Relaxed structures: Ag2SnSbTe4

One point defect at a time was put into Ag2SnSbTe4: Sn vacancy; Sn-on-Sb antisite. The perfect cell has 32 atoms. Its lattice was held, and the atoms relaxed.

A neutral Sn vacancy in Ag2SnSbTe4 (P2/m), 32-atom cell, relaxed in r2SCAN:
{"group": "C2/m", "cell": {"a": 17.133, "b": 8.609, "c": 12.161, "beta": 90.52}, "sites": [["Ag", "2c", 0, 0, 0.5], ["Ag", "2d", 0, 0.5, 0.5], ["Ag", "4i", 0.2452, 0.5, 0.9991], ["Ag", "8j", 0.1248, 0.249, 0.2495], ["Sb", "8j", 0.124, 0.2473, 0.7558], ["Sn", "2b", 0, 0.5, 0], ["Sn", "4i", 0.248, 0, 0.498], ["Te", "4i", 0.0005, 0, 0.2687], ["Te", "4i", 0.0068, 0.5, 0.2507], ["Te", "4i", 0.2423, 0, 0.2495], ["Te", "4i", 0.2499, 0, 0.7509], ["Te", "8j", 0.1244, 0.2588, 0.4943], ["Te", "8j", 0.1309, 0.2522, 0.0016]]}

A neutral Sn vacancy in Ag2SnSbTe4 (P2/m), 32-atom cell, relaxed in PBEsol:
{"group": "C2/m", "cell": {"a": 16.804, "b": 8.513, "c": 11.976, "beta": 91.18}, "sites": [["Ag", "2c", 0, 0, 0.5], ["Ag", "2d", 0, 0.5, 0.5], ["Ag", "4i", 0.247, 0.5, 0.9993], ["Ag", "8j", 0.1242, 0.2491, 0.2489], ["Sb", "8j", 0.1247, 0.2483, 0.7531], ["Sn", "2b", 0, 0.5, 0], ["Sn", "4i", 0.2481, 0, 0.4989], ["Te", "4i", 0.0041, 0, 0.2679], ["Te", "4i", 0.0067, 0.5, 0.2542], ["Te", "4i", 0.242, 0, 0.2461], ["Te", "4i", 0.2456, 0.5, 0.247], ["Te", "8j", 0.1211, 0.2563, 0.4933], ["Te", "8j", 0.1341, 0.252, 0.005]]}

A neutral Sn-on-Sb antisite in Ag2SnSbTe4 (P2/m), 32-atom cell, relaxed in r2SCAN:
{"group": "C2/m", "cell": {"a": 17.133, "b": 8.609, "c": 12.161, "beta": 90.52}, "sites": [["Ag", "2c", 0, 0, 0.5], ["Ag", "2d", 0, 0.5, 0.5], ["Ag", "4i", 0.2497, 0.5, 0.0002], ["Ag", "8j", 0.1245, 0.2493, 0.2491], ["Sb", "2b", 0, 0.5, 0], ["Sb", "4i", 0.2497, 0.5, 0.5005], ["Sn", "2a", 0, 0, 0], ["Sn", "8j", 0.125, 0.2498, 0.7505], ["Te", "4i", 0.0032, 0, 0.256], ["Te", "4i", 0.004, 0.5, 0.253], ["Te", "4i", 0.2455, 0, 0.2463], ["Te", "4i", 0.2462, 0.5, 0.2471], ["Te", "8j", 0.1216, 0.2519, 0.4958], ["Te", "8j", 0.1291, 0.2511, 0.0037]]}

A neutral Sn-on-Sb antisite in Ag2SnSbTe4 (P2/m), 32-atom cell, relaxed in PBEsol:
{"group": "C2/m", "cell": {"a": 16.804, "b": 8.513, "c": 11.976, "beta": 91.18}, "sites": [["Ag", "2c", 0, 0, 0.5], ["Ag", "2d", 0, 0.5, 0.5], ["Ag", "4i", 0.25, 0, 0], ["Ag", "8j", 0.1244, 0.2495, 0.2497], ["Sb", "2b", 0, 0.5, 0], ["Sb", "4i", 0.2499, 0.5, 0.5003], ["Sn", "2a", 0, 0, 0], ["Sn", "8j", 0.1252, 0.2499, 0.7508], ["Te", "4i", 0.0053, 0, 0.2581], ["Te", "4i", 0.0059, 0.5, 0.2553], ["Te", "4i", 0.2433, 0, 0.2442], ["Te", "4i", 0.2439, 0.5, 0.2448], ["Te", "8j", 0.1196, 0.2516, 0.494], ["Te", "8j", 0.1312, 0.2512, 0.0063]]}
